Relaxed structures: BaAu2Ga2

One point defect at a time was put into BaAu2Ga2: Ga vacancy; Ga-on-Au antisite; H interstitial. The perfect cell has 25 atoms. Its lattice was held, and the atoms relaxed.

A neutral Ga vacancy in BaAu2Ga2 (I4/mmm), 25-atom cell, relaxed in r2SCAN:
{"group": "I-4", "cell": {"a": 10.238, "c": 11.072}, "sites": [["Au", "4e", 0, 0, 0.1289], ["Au", "8g", 0.1006, 0.6954, 0.3739], ["Au", "8g", 0.1064, 0.7158, 0.6393], ["Ba", "2b", 0, 0, 0.5], ["Ba", "8g", 0.0995, 0.692, 0.9865], ["Ga", "2c", 0, 0.5, 0.25], ["Ga", "8g", 0.0855, 0.2066, 0.2424], ["Ga", "8g", 0.1043, 0.1962, 0.752]]}

A neutral Ga vacancy in BaAu2Ga2 (I4/mmm), 25-atom cell, relaxed in PBEsol:
{"group": "I-4", "cell": {"a": 10.134, "c": 10.921}, "sites": [["Au", "4e", 0, 0, 0.1275], ["Au", "8g", 0.0995, 0.6954, 0.3775], ["Au", "8g", 0.1052, 0.7138, 0.6376], ["Ba", "2b", 0, 0, 0.5], ["Ba", "8g", 0.0995, 0.6929, 0.9871], ["Ga", "2c", 0, 0.5, 0.25], ["Ga", "8g", 0.0874, 0.2067, 0.2429], ["Ga", "8g", 0.1045, 0.1967, 0.7515]]}

A neutral Ga-on-Au antisite in BaAu2Ga2 (I4/mmm), 25-atom cell, relaxed in r2SCAN:
{"group": "I4", "cell": {"a": 10.238, "c": 11.072}, "sites": [["Au", "2a", 0, 0, 0.5732], ["Au", "8c", 0.102, 0.7007, 0.0653], ["Au", "8c", 0.1073, 0.6976, 0.3394], ["Ba", "2a", 0, 0, 0.2078], ["Ba", "8c", 0.1065, 0.6926, 0.699], ["Ga", "2a", 0, 0, 0.8061], ["Ga", "4b", 0, 0.5, 0.451], ["Ga", "8c", 0.0919, 0.1877, 0.9461], ["Ga", "8c", 0.0958, 0.199, 0.453]]}

A neutral Ga-on-Au antisite in BaAu2Ga2 (I4/mmm), 25-atom cell, relaxed in PBEsol:
{"group": "I4", "cell": {"a": 10.134, "c": 10.921}, "sites": [["Au", "2a", 0, 0, 0.5723], ["Au", "8c", 0.1008, 0.7014, 0.0705], ["Au", "8c", 0.1056, 0.6979, 0.3339], ["Ba", "2a", 0, 0, 0.2078], ["Ba", "8c", 0.105, 0.6942, 0.6991], ["Ga", "2a", 0, 0, 0.8064], ["Ga", "4b", 0, 0.5, 0.4515], ["Ga", "8c", 0.0939, 0.1901, 0.9468], ["Ga", "8c", 0.0978, 0.2009, 0.4523]]}

A neutral H interstitial in BaAu2Ga2 (I4/mmm), 25-atom cell, relaxed in r2SCAN:
{"group": "I4/m", "cell": {"a": 10.238, "c": 11.072}, "sites": [["Au", "4e", 0, 0, 0.1673], ["Au", "16i", 0.0971, 0.6959, 0.3713], ["Ba", "2b", 0, 0, 0.5], ["Ba", "8h", 0.0926, 0.7126, 0], ["Ga", "4d", 0, 0.5, 0.25], ["Ga", "16i", 0.1076, 0.2088, 0.2596], ["H", "2a", 0, 0, 0]]}

A neutral H interstitial in BaAu2Ga2 (I4/mmm), 25-atom cell, relaxed in PBEsol:
{"group": "I4/m", "cell": {"a": 10.134, "c": 10.921}, "sites": [["Au", "4e", 0, 0, 0.1671], ["Au", "16i", 0.0969, 0.6962, 0.3735], ["Ba", "2b", 0, 0, 0.5], ["Ba", "8h", 0.0919, 0.7134, 0], ["Ga", "4d", 0, 0.5, 0.25], ["Ga", "16i", 0.1079, 0.2098, 0.2599], ["H", "2a", 0, 0, 0]]}
